Relaxed structures: Bi2S2Se

Sheets with different numbers of (0001) layers were taken from layered Bi2S2Se, stacked as in the bulk. Indices refer to the conventional cell of the ordered crystal (R-3m). Each sheet stands free in vacuum, and its atoms and in-plane lattice relaxed.

Bi2S2Se (R-3m), relaxed in LDA (GPAW):
{"group": "R-3m", "cell": {"a": 4.018, "c": 27.16}, "sites": [["Bi", "6c", 0, 0, 0.4048], ["S", "6c", 0, 0, 0.2097], ["Se", "3a", 0, 0, 0]]}

Bi2S2Se (R-3m), relaxed in r2SCAN+D4 (VASP):
{"group": "R-3m", "cell": {"a": 4.067, "c": 28.59}, "sites": [["Bi", "6c", 0, 0, 0.4022], ["S", "6c", 0, 0, 0.2154], ["Se", "3a", 0, 0, 0]]}

A sheet of Bi2S2Se (R-3m), 1 layer, relaxed in HSE06+D3 (VASP):
5
Lattice="4.0483 0 0 -2.0241 3.5059 0 0 0 19.8559" pbc="T T F"
S 2.024 1.169 6.562
Bi 0 2.337 7.953
Se 0 0 9.928
Bi 2.024 1.169 11.902
S 0 2.337 13.294

A sheet of Bi2S2Se (R-3m), 1 layer, relaxed in rVV10 (our DFT code):
5
Lattice="4.1209 0 0 -2.0604 3.5688 0 0 0 19.8559" pbc="T T F"
S 2.06 1.19 6.481
Bi 0 2.379 7.909
Se 0 0 9.928
Bi 2.06 1.19 11.947
S 0 2.379 13.375

A sheet of Bi2S2Se (R-3m), 1 layer, relaxed in r2SCAN+D3(BJ) (our DFT code):
5
Lattice="4.0547 0 0 -2.0273 3.5114 0 0 0 19.8559" pbc="T T F"
S 2.027 1.17 6.541
Bi 0 2.341 7.947
Se 0 0 9.928
Bi 2.027 1.17 11.909
S 0 2.341 13.315

A sheet of Bi2S2Se (R-3m), 1 layer, relaxed in LDA (GPAW):
5
Lattice="3.9974 0 0 -1.9987 3.4618 0 0 0 19.8559" pbc="T T F"
S 1.999 1.154 6.565
Bi 0 2.308 7.976
Se 0 0 9.928
Bi 1.999 1.154 11.879
S 0 2.308 13.291

A sheet of Bi2S2Se (R-3m), 1 layer, relaxed in r2SCAN+D4 (VASP):
5
Lattice="4.056 0 0 -2.028 3.5126 0 0 0 19.8559" pbc="T T F"
S 2.028 1.171 6.542
Bi 0 2.342 7.95
Se 0 0 9.928
Bi 2.028 1.171 11.905
S 0 2.342 13.314

A sheet of Bi2S2Se (R-3m), 2 layers, relaxed in HSE06+D3 (VASP):
10
Lattice="4.0497 0 0 -2.0249 3.5072 0 0 0 29.2428" pbc="T T F"
S 2.025 1.169 6.438
Bi 0 2.338 7.828
Se 0 0 9.801
Bi 2.025 1.169 11.77
S 0 2.338 13.157
S 0 0 16.086
Bi 2.025 1.169 17.473
Se 0 2.338 19.442
Bi 0 0 21.415
S 2.025 1.169 22.804

A sheet of Bi2S2Se (R-3m), 2 layers, relaxed in rVV10 (our DFT code):
10
Lattice="4.132 0 0 -2.066 3.5784 0 0 0 29.2428" pbc="T T F"
S 2.066 1.193 6.481
Bi 0 2.386 7.902
Se 0 0 9.917
Bi 2.066 1.193 11.926
S 0 2.386 13.356
S 0 0 15.887
Bi 2.066 1.193 17.316
Se 0 2.386 19.325
Bi 0 0 21.341
S 2.066 1.193 22.762

A sheet of Bi2S2Se (R-3m), 2 layers, relaxed in r2SCAN+D3(BJ) (our DFT code):
10
Lattice="4.0588 0 0 -2.0294 3.515 0 0 0 29.2428" pbc="T T F"
S 2.029 1.172 6.492
Bi 0 2.343 7.896
Se 0 0 9.874
Bi 2.029 1.172 11.849
S 0 2.343 13.252
S 0 0 15.991
Bi 2.029 1.172 17.394
Se 0 2.343 19.369
Bi 0 0 21.347
S 2.029 1.172 22.75

A sheet of Bi2S2Se (R-3m), 2 layers, relaxed in LDA (GPAW):
10
Lattice="4.0063 0 0 -2.0031 3.4695 0 0 0 29.2428" pbc="T T F"
S 2.003 1.157 6.719
Bi 0 2.313 8.123
Se 0 0 10.072
Bi 2.003 1.157 12.017
S 0 2.313 13.443
S 0 0 15.8
Bi 2.003 1.157 17.226
Se 0 2.313 19.17
Bi 0 0 21.12
S 2.003 1.157 22.524

A sheet of Bi2S2Se (R-3m), 2 layers, relaxed in r2SCAN+D4 (VASP):
10
Lattice="4.0615 0 0 -2.0307 3.5173 0 0 0 29.2428" pbc="T T F"
S 2.031 1.172 6.46
Bi 0 2.345 7.865
Se 0 0 9.84
Bi 2.031 1.172 11.813
S 0 2.345 13.218
S 0 0 16.025
Bi 2.031 1.172 17.43
Se 0 2.345 19.403
Bi 0 0 21.378
S 2.031 1.172 22.783
